Relaxed structures: CoAl3

A uniaxial stress strained CoAl3 along [111]. Positive strain is tensile. The atoms and the rest of the lattice relaxed, so that the only stress is the imposed one.

CoAl3 (Pm-3m), relaxed in AM05 (VASP):
{"group": "Pm-3m", "cell": {"a": 3.761}, "sites": [["Al", "3c", 0, 0.5, 0.5], ["Co", "1a", 0, 0, 0]]}

CoAl3 (Pm-3m), relaxed in r2SCAN (VASP):
{"group": "Pm-3m", "cell": {"a": 3.757}, "sites": [["Al", "3c", 0, 0.5, 0.5], ["Co", "1a", 0, 0, 0]]}

CoAl3 (Pm-3m), -3% uniaxial strain along [111], relaxed in PBEsol (Quantum ESPRESSO) (doubtful):
{"group": "R-3m", "cell": {"a": 5.362, "c": 6.318}, "sites": [["Al", "9e", 0, 0.5, 0], ["Co", "3a", 0, 0, 0]]}

CoAl3 (Pm-3m), -3% uniaxial strain along [111], relaxed in r2SCAN (VASP):
{"group": "R-3m", "cell": {"a": 5.356, "c": 6.313}, "sites": [["Al", "9e", 0, 0.5, 0], ["Co", "3a", 0, 0, 0]]}

CoAl3 (Pm-3m), -3% uniaxial strain along [111], relaxed in PBE (SIESTA):
{"group": "R-3m", "cell": {"a": 5.412, "c": 6.372}, "sites": [["Al", "9e", 0, 0.5, 0], ["Co", "3a", 0, 0, 0]]}

CoAl3 (Pm-3m), -1.5% uniaxial strain along [111], relaxed in PBEsol (Quantum ESPRESSO) (doubtful):
{"group": "R-3m", "cell": {"a": 5.339, "c": 6.416}, "sites": [["Al", "9e", 0, 0.5, 0], ["Co", "3a", 0, 0, 0]]}

CoAl3 (Pm-3m), -1.5% uniaxial strain along [111], relaxed in r2SCAN (VASP):
{"group": "R-3m", "cell": {"a": 5.334, "c": 6.41}, "sites": [["Al", "9e", 0, 0.5, 0], ["Co", "3a", 0, 0, 0]]}

CoAl3 (Pm-3m), -1.5% uniaxial strain along [111], relaxed in PBE (SIESTA):
{"group": "R-3m", "cell": {"a": 5.387, "c": 6.47}, "sites": [["Al", "9e", 0, 0.5, 0], ["Co", "3a", 0, 0, 0]]}

CoAl3 (Pm-3m), +1.5% uniaxial strain along [111], relaxed in PBEsol (Quantum ESPRESSO) (doubtful):
{"group": "R-3m", "cell": {"a": 5.295, "c": 6.611}, "sites": [["Al", "9e", 0, 0.5, 0], ["Co", "3a", 0, 0, 0]]}

CoAl3 (Pm-3m), +1.5% uniaxial strain along [111], relaxed in r2SCAN (VASP):
{"group": "R-3m", "cell": {"a": 5.294, "c": 6.606}, "sites": [["Al", "9e", 0, 0.5, 0], ["Co", "3a", 0, 0, 0]]}

CoAl3 (Pm-3m), +1.5% uniaxial strain along [111], relaxed in PBE (SIESTA):
{"group": "R-3m", "cell": {"a": 5.342, "c": 6.667}, "sites": [["Al", "9e", 0, 0.5, 0], ["Co", "3a", 0, 0, 0]]}

CoAl3 (Pm-3m), +3% uniaxial strain along [111], relaxed in PBEsol (Quantum ESPRESSO) (doubtful):
{"group": "R-3m", "cell": {"a": 5.274, "c": 6.709}, "sites": [["Al", "9e", 0, 0.5, 0], ["Co", "3a", 0, 0, 0]]}

CoAl3 (Pm-3m), +3% uniaxial strain along [111], relaxed in AM05 (VASP):
{"group": "R-3m", "cell": {"a": 5.279, "c": 6.71}, "sites": [["Al", "9e", 0, 0.5, 0], ["Co", "3a", 0, 0, 0]]}

CoAl3 (Pm-3m), +3% uniaxial strain along [111], relaxed in r2SCAN (VASP):
{"group": "R-3m", "cell": {"a": 5.275, "c": 6.703}, "sites": [["Al", "9e", 0, 0.5, 0], ["Co", "3a", 0, 0, 0]]}

CoAl3 (Pm-3m), +3% uniaxial strain along [111], relaxed in PBE (SIESTA):
{"group": "R-3m", "cell": {"a": 5.322, "c": 6.766}, "sites": [["Al", "9e", 0, 0.5, 0], ["Co", "3a", 0, 0, 0]]}

CoAl3 (Pm-3m), +3% uniaxial strain along [111], other dimensions held, relaxed in PBEsol (Quantum ESPRESSO) (doubtful):
{"group": "R-3m", "cell": {"a": 5.318, "c": 6.709}, "sites": [["Al", "9e", 0, 0.5, 0], ["Co", "3a", 0, 0, 0]]}

CoAl3 (Pm-3m), +3% uniaxial strain along [111], other dimensions held, relaxed in r2SCAN (VASP):
{"group": "R-3m", "cell": {"a": 5.314, "c": 6.703}, "sites": [["Al", "9e", 0, 0.5, 0], ["Co", "3a", 0, 0, 0]]}

CoAl3 (Pm-3m), +3% uniaxial strain along [111], other dimensions held, relaxed in PBE (SIESTA):
{"group": "R-3m", "cell": {"a": 5.363, "c": 6.766}, "sites": [["Al", "9e", 0, 0.5, 0], ["Co", "3a", 0, 0, 0]]}
